Relaxed structures: MoGaAs

Biaxial strain was applied to MoGaAs in the (110) plane. Positive strain is tensile. The atoms and the rest of the lattice relaxed, so that the only stress is the imposed one.

MoGaAs (I4mm), -1.6% biaxial strain in the (110) plane, relaxed in PBEsol (Quantum ESPRESSO):
{"group": "Fmm2", "cell": {"a": 4.564, "b": 4.666, "c": 8.198}, "sites": [["As", "4a", 0, 0, 0.3418], ["Ga", "4a", 0, 0, 0.6653], ["Mo", "4a", 0, 0, 0.9929]]}

MoGaAs (I4mm), -0.8% biaxial strain in the (110) plane, relaxed in PBEsol (Quantum ESPRESSO):
{"group": "Fmm2", "cell": {"a": 4.601, "b": 4.652, "c": 8.264}, "sites": [["As", "4a", 0, 0, 0.3425], ["Ga", "4a", 0, 0, 0.6652], ["Mo", "4a", 0, 0, 0.9923]]}

MoGaAs (I4mm), +0.8% biaxial strain in the (110) plane, relaxed in PBEsol (Quantum ESPRESSO):
{"group": "Fmm2", "cell": {"a": 4.624, "b": 4.675, "c": 8.398}, "sites": [["As", "4a", 0, 0, 0.6559], ["Ga", "4a", 0, 0, 0.335], ["Mo", "4a", 0, 0, 0.0091]]}

MoGaAs (I4mm), +1.6% biaxial strain in the (110) plane, relaxed in PBEsol (Quantum ESPRESSO):
{"group": "Fmm2", "cell": {"a": 4.61, "b": 4.712, "c": 8.464}, "sites": [["As", "4a", 0, 0, 0.6551], ["Ga", "4a", 0, 0, 0.3351], ["Mo", "4a", 0, 0, 0.0098]]}

MoGaAs (I4mm), +1.6% biaxial strain in the (110) plane, other dimensions held, relaxed in PBEsol (Quantum ESPRESSO):
{"group": "Fmm2", "cell": {"a": 4.638, "b": 4.712, "c": 8.464}, "sites": [["As", "4a", 0, 0, 0.655], ["Ga", "4a", 0, 0, 0.3352], ["Mo", "4a", 0, 0, 0.0099]]}
